ZrPdCu4 (F-43m)

This crystal was derived from ZrAuCu4 (F-43m) by replacing Au by Pd.

How was it computed?
Our DFT code relaxed the cell in r2SCAN, with our DFT code's soft PAW datasets, plane waves to 500 eV, Gaussian smearing of 0.1 eV. A copy was also relaxed with the hybrid HSE06 (our DFT code), PBEsol (our DFT code) and the machine-learned potential PET-OMat-S.

Computing times, on virtual CPUs of a shared AMD EPYC server
Method | k-points | One run
r2SCAN (our DFT code) | 10×10×10 | 43 s on 1 CPU
r2SCAN (VASP) | 10×10×10 | not given
PBEsol (our DFT code) | 10×10×10 | 29 s on 1 CPU
r2SCAN+rVV10 (our DFT code) | 10×10×10 | 25 s on 1 CPU
OFR2 (VASP) | 10×10×10 | not given
HSE06 (our DFT code) | 8×8×8 | 48 s on 6 CPUs
PET-OMat-S | n/a | under 1 s on 1 CPU
One run is the wall time to compute the 6-atom cell from scratch, at fixed geometry with those k-points, plus any analysis of its bands, orbitals and charges, which differs between methods.

HSE06 tends to make a metal's bands too wide and its moments too large, so a GGA is often nearer to measurement. The density of states is a broadened average over interpolated bands, and can be 20% or more from the value at the Fermi level itself.

What does the calculation predict?
Property | Method and value
Formation energy (eV/atom) | r2SCAN gives −0.346, HSE06 gives −0.344, PBEsol gives −0.349, PET-OMat-S gives −0.307
Volume per atom (Å³) | r2SCAN gives 13.47, HSE06 gives 13.72, PBEsol gives 13.24, PET-OMat-S gives 13.78
Bulk modulus (GPa) | HSE06 gives 151, PBEsol gives 174, PET-OMat-S gives 139
Density of states at E_F (states/eV per atom) | r2SCAN gives 0.40, HSE06 gives 0.30, PBEsol gives 0.41
Shear modulus (GPa) | HSE06 gives 49, PBEsol gives 72, PET-OMat-S gives 53
Debye temperature from elasticity (K) | HSE06 gives 325, PBEsol gives 390, PET-OMat-S gives 336

It has no band gap in r2SCAN. It has none in HSE06 either.

What is known of its stability?
At 0 K, r2SCAN finds no imaginary vibration at the zone centre.

Where are the atoms?
The crystal is cubic (F-43m). Its primitive cell in POSCAR format:
ZrPdCu4
1.0
-4.8525 0 0
-2.4262 -4.2024 0
-2.4262 -1.4008 3.962
Cu Zr Pd
4 1 1
Direct
0.3757 0.8729 0.3757
0.3757 0.3757 0.8729
0.3757 0.3757 0.3757
0.8729 0.3757 0.3757
0 0 0
0.75 0.75 0.75